Relaxed structures: NiTiO3

In NiTiO3, one Ti atom in 8 was replaced by V or Nb. All runs used one cell of 40 atoms, in which the atoms and the lattice relaxed.

NiTiO3 (R-3), spin-polarized, not the ground state, relaxed in r2SCAN+rVV10:
{"group": "R-3", "cell": {"a": 5.014, "c": 13.667}, "sites": [["Ni", "6c", 0, 0, 0.1505], ["O", "18f", 0.0135, 0.6994, 0.2526], ["Ti", "6c", 0, 0, 0.3565]]}

V substituting for Ti in NiTiO3 (R-3), 1 in 8, spin-polarized, not the ground state, relaxed in r2SCAN (doubtful):
{"group": "R3", "cell": {"a": 10.022, "c": 13.728}, "sites": [["Ni", "3a", 0, 0, 0.1505], ["Ni", "3a", 0, 0, 0.8498], ["Ni", "9b", 0.001, 0.5009, 0.1506], ["Ni", "9b", 0.1672, 0.8328, 0.1829], ["O", "9b", 0.0047, 0.1547, 0.747], ["O", "9b", 0.0069, 0.6573, 0.7471], ["O", "9b", 0.0085, 0.183, 0.0801], ["O", "9b", 0.0136, 0.8429, 0.5869], ["O", "9b", 0.0168, 0.3399, 0.5859], ["O", "9b", 0.1573, 0.1505, 0.2526], ["O", "9b", 0.1588, 0.6768, 0.5858], ["O", "9b", 0.1734, 0.4904, 0.0804], ["Ti", "3a", 0, 0, 0.3564], ["Ti", "9b", 0.0003, 0.5, 0.6435], ["Ti", "9b", 0.0021, 0.5008, 0.3562], ["V", "3a", 0, 0, 0.6459]]}

V substituting for Ti in NiTiO3 (R-3), 1 in 8, spin-polarized, not the ground state, relaxed in PBEsol:
{"group": "R3", "cell": {"a": 9.97, "c": 13.574}, "sites": [["Ni", "3a", 0, 0, 0.1518], ["Ni", "3a", 0, 0, 0.8491], ["Ni", "9b", 0.0009, 0.5012, 0.1514], ["Ni", "9b", 0.1673, 0.8325, 0.1816], ["O", "9b", 0.0033, 0.1536, 0.7478], ["O", "9b", 0.0051, 0.6567, 0.7477], ["O", "9b", 0.0086, 0.1812, 0.0806], ["O", "9b", 0.0105, 0.843, 0.5871], ["O", "9b", 0.0157, 0.3379, 0.5852], ["O", "9b", 0.1569, 0.152, 0.2518], ["O", "9b", 0.1599, 0.6776, 0.5849], ["O", "9b", 0.1716, 0.4901, 0.0812], ["Ti", "3a", 0, 0, 0.3555], ["Ti", "9b", 0.0002, 0.5001, 0.6442], ["Ti", "9b", 0.0017, 0.5, 0.3557], ["V", "3a", 0, 0, 0.6464]]}

Nb substituting for Ti in NiTiO3 (R-3), 1 in 8, spin-polarized, not the ground state, relaxed in r2SCAN:
{"group": "R3", "cell": {"a": 10.085, "c": 13.791}, "sites": [["Nb", "3a", 0, 0, 0.6453], ["Ni", "3a", 0, 0, 0.1511], ["Ni", "3a", 0, 0, 0.8531], ["Ni", "9b", 0.0023, 0.5006, 0.8484], ["Ni", "9b", 0.1671, 0.8324, 0.4833], ["O", "9b", 0.0071, 0.6568, 0.747], ["O", "9b", 0.0085, 0.159, 0.7474], ["O", "9b", 0.0095, 0.1817, 0.0806], ["O", "9b", 0.014, 0.8362, 0.5851], ["O", "9b", 0.0173, 0.3407, 0.5865], ["O", "9b", 0.157, 0.1495, 0.2528], ["O", "9b", 0.1593, 0.6755, 0.587], ["O", "9b", 0.1738, 0.4907, 0.0803], ["Ti", "3a", 0, 0, 0.3562], ["Ti", "9b", 0.1672, 0.3356, 0.977], ["Ti", "9b", 0.169, 0.8291, 0.6894]]}

Nb substituting for Ti in NiTiO3 (R-3), 1 in 8, spin-polarized, not the ground state, relaxed in PBEsol:
{"group": "R3", "cell": {"a": 10.042, "c": 13.616}, "sites": [["Nb", "3a", 0, 0, 0.646], ["Ni", "3a", 0, 0, 0.1525], ["Ni", "3a", 0, 0, 0.8518], ["Ni", "9b", 0.002, 0.5004, 0.8474], ["Ni", "9b", 0.1673, 0.8326, 0.4844], ["O", "9b", 0.0054, 0.6566, 0.7477], ["O", "9b", 0.0077, 0.1595, 0.7478], ["O", "9b", 0.0099, 0.1805, 0.0814], ["O", "9b", 0.0131, 0.8353, 0.5846], ["O", "9b", 0.0162, 0.3394, 0.5857], ["O", "9b", 0.1566, 0.151, 0.2521], ["O", "9b", 0.1608, 0.6759, 0.5863], ["O", "9b", 0.1722, 0.4903, 0.0811], ["Ti", "3a", 0, 0, 0.3556], ["Ti", "9b", 0.1675, 0.3361, 0.9776], ["Ti", "9b", 0.1696, 0.8288, 0.6888]]}

Nb substituting for Ti in NiTiO3 (R-3), 1 in 8, spin-polarized, not the ground state, relaxed in r2SCAN+rVV10:
{"group": "R3", "cell": {"a": 10.064, "c": 13.732}, "sites": [["Nb", "3a", 0, 0, 0.6453], ["Ni", "3a", 0, 0, 0.1509], ["Ni", "3a", 0, 0, 0.8531], ["Ni", "9b", 0.0024, 0.5007, 0.8486], ["Ni", "9b", 0.167, 0.8324, 0.4832], ["O", "9b", 0.0067, 0.6566, 0.7471], ["O", "9b", 0.0081, 0.1589, 0.7477], ["O", "9b", 0.0097, 0.1816, 0.0806], ["O", "9b", 0.0138, 0.8355, 0.5851], ["O", "9b", 0.017, 0.3402, 0.5864], ["O", "9b", 0.1569, 0.1496, 0.2526], ["O", "9b", 0.1596, 0.6755, 0.5868], ["O", "9b", 0.1736, 0.4907, 0.0805], ["Ti", "3a", 0, 0, 0.3562], ["Ti", "9b", 0.167, 0.3354, 0.977], ["Ti", "9b", 0.1688, 0.8293, 0.6893]]}
